Relaxed structures: Ti3MoRh

Films of Ti3MoRh with (001) faces were cut to different thicknesses. Each has the bulk's composition, and bare surfaces. Indices refer to the conventional cell of the ordered crystal (Cmcm). On the tetragonal axes of the simpler crystal in which Mo and Rh aren't told apart, (001) is of the type {110}. The in-plane lattice was held at the bulk's, and all atoms relaxed.

Ti3MoRh (Cmcm), relaxed in PBEsol:
{"group": "Cmcm", "cell": {"a": 4.375, "b": 15.598, "c": 4.398}, "sites": [["Mo", "4c", 0, 0.1495, 0.25], ["Rh", "4c", 0, 0.3504, 0.25], ["Ti", "4c", 0, 0.0561, 0.75], ["Ti", "4c", 0, 0.2498, 0.75], ["Ti", "4c", 0, 0.4425, 0.75]]}

The (001) surface of Ti3MoRh (Cmcm), 4.4 Å film, relaxed in r2SCAN:
10
Lattice="4.4121 0 0 -2.206 7.8689 0 0 0 15.199" pbc="T T F"
Ti 2.206 0.959 6.599
Mo 0 2.381 6.571
Ti 2.206 3.988 6.581
Rh 0 5.518 6.611
Ti 2.206 6.915 6.597
Ti 0 0.954 8.602
Rh 2.206 2.351 8.588
Ti 0 3.881 8.618
Mo 2.206 5.488 8.628
Ti 0 6.91 8.6

The (001) surface of Ti3MoRh (Cmcm), 4.4 Å film, relaxed in PBEsol:
10
Lattice="4.375 0 0 -2.1875 7.7992 0 0 0 15.199" pbc="T T F"
Ti 2.187 0.93 6.591
Mo 0 2.354 6.596
Ti 2.187 3.948 6.582
Rh 0 5.473 6.61
Ti 2.187 6.868 6.598
Ti 0 0.931 8.601
Rh 2.187 2.326 8.589
Ti 0 3.851 8.617
Mo 2.187 5.445 8.603
Ti 0 6.869 8.608

The (001) surface of Ti3MoRh (Cmcm), 6.6 Å film, relaxed in r2SCAN:
15
Lattice="4.4121 0 0 -2.206 7.8689 0 0 0 17.398" pbc="T T F"
Ti 2.206 0.958 6.526
Mo 0 2.348 6.532
Ti 2.206 3.958 6.559
Rh 0 5.508 6.629
Ti 2.206 6.948 6.559
Ti 0 0.849 8.699
Rh 2.206 2.35 8.699
Ti 0 3.888 8.699
Mo 2.206 5.502 8.699
Ti 0 7.014 8.699
Ti 2.206 3.958 10.839
Rh 0 5.508 10.769
Ti 2.206 6.948 10.839
Ti 2.206 0.958 10.872
Mo 0 2.348 10.866

The (001) surface of Ti3MoRh (Cmcm), 6.6 Å film, relaxed in PBEsol:
15
Lattice="4.375 0 0 -2.1875 7.7992 0 0 0 17.398" pbc="T T F"
Ti 2.187 0.941 6.528
Mo 0 2.323 6.562
Ti 2.187 3.92 6.569
Rh 0 5.468 6.636
Ti 2.187 6.892 6.568
Ti 0 0.834 8.699
Rh 2.187 2.323 8.699
Ti 0 3.852 8.699
Mo 2.187 5.461 8.699
Ti 0 6.958 8.699
Mo 0 2.323 10.836
Ti 2.187 3.92 10.829
Rh 0 5.468 10.762
Ti 2.187 6.892 10.83
Ti 2.187 0.941 10.87

The (001) surface of Ti3MoRh (Cmcm), 8.8 Å film, relaxed in r2SCAN:
20
Lattice="4.4121 0 0 -2.206 7.8689 0 0 0 19.5969" pbc="T T F"
Mo 0 2.376 6.533
Ti 2.206 6.94 6.549
Ti 2.206 0.979 6.556
Ti 2.206 3.959 6.588
Rh 0 5.515 6.601
Ti 0 6.988 8.646
Ti 0 0.873 8.671
Rh 2.206 2.351 8.705
Ti 0 3.913 8.685
Mo 2.206 5.511 8.685
Mo 0 2.358 10.912
Ti 2.206 3.956 10.912
Rh 0 5.518 10.892
Ti 2.206 6.996 10.926
Ti 2.206 0.881 10.951
Ti 0 0.928 13.048
Rh 2.206 2.354 12.996
Ti 0 3.91 13.009
Ti 0 6.89 13.041
Mo 2.206 5.493 13.063

The (001) surface of Ti3MoRh (Cmcm), 8.8 Å film, relaxed in PBEsol:
20
Lattice="4.375 0 0 -2.1875 7.7992 0 0 0 19.5969" pbc="T T F"
Ti 2.187 0.957 6.573
Mo 0 2.351 6.577
Ti 2.187 3.918 6.607
Rh 0 5.471 6.616
Ti 2.187 6.882 6.565
Ti 0 0.856 8.685
Rh 2.187 2.322 8.719
Ti 0 3.876 8.694
Mo 2.187 5.463 8.688
Ti 0 6.934 8.656
Ti 2.187 0.865 10.941
Mo 0 2.336 10.909
Ti 2.187 3.923 10.903
Rh 0 5.477 10.878
Ti 2.187 6.943 10.911
Ti 0 0.917 13.031
Rh 2.187 2.329 12.981
Ti 0 3.881 12.99
Mo 2.187 5.448 13.02
Ti 0 6.842 13.024
